Relaxed structures: GaAlP2

In GaAlP2, every Ga atom was replaced by B or In. Each began in the structure of GaAlP2, and the atoms and the lattice relaxed within its symmetry.

BAlP2 (P3m1), relaxed in PBE (VASP):
{"group": "P3m1", "cell": {"a": 3.519, "c": 6.015}, "sites": [["Al", "1a", 0, 0, 0.508], ["B", "1c", "2/3", "1/3", 0.0083], ["P", "1a", 0, 0, 0.905], ["P", "1c", "2/3", "1/3", 0.3387]]}

InAlP2 (P3m1), relaxed in PBE (VASP):
{"group": "P3m1", "cell": {"a": 4.038, "c": 6.654}, "sites": [["Al", "1a", 0, 0, 0.5019], ["In", "1c", "2/3", "1/3", 0.0053], ["P", "1a", 0, 0, 0.8596], ["P", "1c", "2/3", "1/3", 0.3931]]}

InAlP2 (P3m1), held on the lattice of GaAlP2, relaxed in PBE (VASP):
{"group": "P3m1", "cell": {"a": 3.884, "c": 6.39}, "sites": [["Al", "1a", 0, 0, 0.4992], ["In", "1c", "2/3", "1/3", 0.008], ["P", "1a", 0, 0, 0.8579], ["P", "1c", "2/3", "1/3", 0.3948]]}
